Relaxed structures: Hf2ZrSSe5

Biaxial strain was applied to Hf2ZrSSe5 in the (0001) plane. Positive strain is tensile. The atoms and the rest of the lattice relaxed, so that the only stress is the imposed one.

Hf2ZrSSe5 (P3m1), -1.6% biaxial strain in the (0001) plane, relaxed in PBE+D3(BJ):
{"group": "P3m1", "cell": {"a": 3.65, "c": 18.153}, "sites": [["Hf", "1b", "1/3", "2/3", 0.3322], ["Hf", "1b", "1/3", "2/3", 0.6697], ["S", "1a", 0, 0, 0.9151], ["Se", "1a", 0, 0, 0.2432], ["Se", "1a", 0, 0, 0.5807], ["Se", "1c", "2/3", "1/3", 0.0853], ["Se", "1c", "2/3", "1/3", 0.4213], ["Se", "1c", "2/3", "1/3", 0.7587], ["Zr", "1b", "1/3", "2/3", 0.9938]]}

Hf2ZrSSe5 (P3m1), -0.8% biaxial strain in the (0001) plane, relaxed in PBE+D3(BJ):
{"group": "P3m1", "cell": {"a": 3.68, "c": 18.1}, "sites": [["Hf", "1b", "1/3", "2/3", 0.3322], ["Hf", "1b", "1/3", "2/3", 0.6697], ["S", "1a", 0, 0, 0.9158], ["Se", "1a", 0, 0, 0.2436], ["Se", "1a", 0, 0, 0.5812], ["Se", "1c", "2/3", "1/3", 0.0848], ["Se", "1c", "2/3", "1/3", 0.4208], ["Se", "1c", "2/3", "1/3", 0.7582], ["Zr", "1b", "1/3", "2/3", 0.9937]]}

Hf2ZrSSe5 (P3m1), +0.8% biaxial strain in the (0001) plane, relaxed in PBE+D3(BJ):
{"group": "P3m1", "cell": {"a": 3.739, "c": 17.988}, "sites": [["Hf", "1b", "1/3", "2/3", 0.3321], ["Hf", "1b", "1/3", "2/3", 0.6698], ["S", "1a", 0, 0, 0.9169], ["Se", "1a", 0, 0, 0.2444], ["Se", "1a", 0, 0, 0.582], ["Se", "1c", "2/3", "1/3", 0.0839], ["Se", "1c", "2/3", "1/3", 0.4198], ["Se", "1c", "2/3", "1/3", 0.7574], ["Zr", "1b", "1/3", "2/3", 0.9936]]}

Hf2ZrSSe5 (P3m1), +1.6% biaxial strain in the (0001) plane, relaxed in PBE+D3(BJ):
{"group": "P3m1", "cell": {"a": 3.769, "c": 17.928}, "sites": [["Hf", "1b", "1/3", "2/3", 0.3321], ["Hf", "1b", "1/3", "2/3", 0.6698], ["S", "1a", 0, 0, 0.9175], ["Se", "1a", 0, 0, 0.2448], ["Se", "1a", 0, 0, 0.5825], ["Se", "1c", "2/3", "1/3", 0.0835], ["Se", "1c", "2/3", "1/3", 0.4194], ["Se", "1c", "2/3", "1/3", 0.757], ["Zr", "1b", "1/3", "2/3", 0.9935]]}

Hf2ZrSSe5 (P3m1), +1.6% biaxial strain in the (0001) plane, other dimensions held, relaxed in PBE+D3(BJ):
{"group": "P3m1", "cell": {"a": 3.769, "c": 18.045}, "sites": [["Hf", "1b", "1/3", "2/3", 0.3321], ["Hf", "1b", "1/3", "2/3", 0.6698], ["S", "1a", 0, 0, 0.9179], ["Se", "1a", 0, 0, 0.2453], ["Se", "1a", 0, 0, 0.583], ["Se", "1c", "2/3", "1/3", 0.083], ["Se", "1c", "2/3", "1/3", 0.4189], ["Se", "1c", "2/3", "1/3", 0.7565], ["Zr", "1b", "1/3", "2/3", 0.9936]]}
